Computed properties of MgHg4S5 (I-4m2)

The starting structure is that of MgHg4Te5 (I-4m2), with Te replaced by S.

The geometry is from PBEsol (VASP, 450 eV cutoff) under symmetry constraints. Values from the machine-learned potential MACE-MPA-0 follow a separate relaxation.

Computing times, on virtual CPUs of a shared server
Method | k-points | One run
PBEsol (VASP) | 6×6×6 | 3.5 min on 1 CPU
MACE-MPA-0 | n/a | under 1 s on 1 CPU
One run is the wall time to compute the 10-atom cell from scratch, at fixed geometry with those k-points, plus any analysis of its bands, orbitals and charges, which differs between methods.

Spin-orbit coupling is left out of the properties listed below, though the crystal holds Hg. The formation energy's elemental references include the S8 molecule.

The crystal is tetragonal (I-4m2). Its primitive cell in POSCAR format:
MgHg4S5
1.0
0 -4.1475 0
-4.1475 0 0
2.0737 -2.0737 -14.4599
Mg S Hg
1 5 4
Direct
0.5 0.5 0
0.25 0.25 0.5
0.6476 0.8524 0.7047
0.0452 0.4548 0.9096
0.4548 0.0452 0.0904
0.8524 0.6476 0.2953
0.9036 0.0964 0.1928
0.3012 0.6988 0.3976
0.6988 0.3012 0.6024
0.0964 0.9036 0.8072

Mg has 4 S at 2.45 Å; Hg has 4 S at 2.55 Å.

Property | PBEsol | MACE-MPA-0
Band gap (eV) | 0.03 | n/a
Formation energy (eV/atom) | −0.418 | −0.387
Volume per atom (Å³) | 24.87 | 26.33
Bulk modulus (GPa) | 59 | 49
Shear modulus (GPa) | 16 | 16
Highest TO phonon at Γ (cm⁻¹) | 344 | 308

The PBEsol gap is so narrow that the bands may be crossed or inverted. Local-orbital PBE+D3 in the program SIESTA disagrees on the band gap, giving 0.30 eV.

At 0 K, PBEsol finds no imaginary vibration at the zone centre.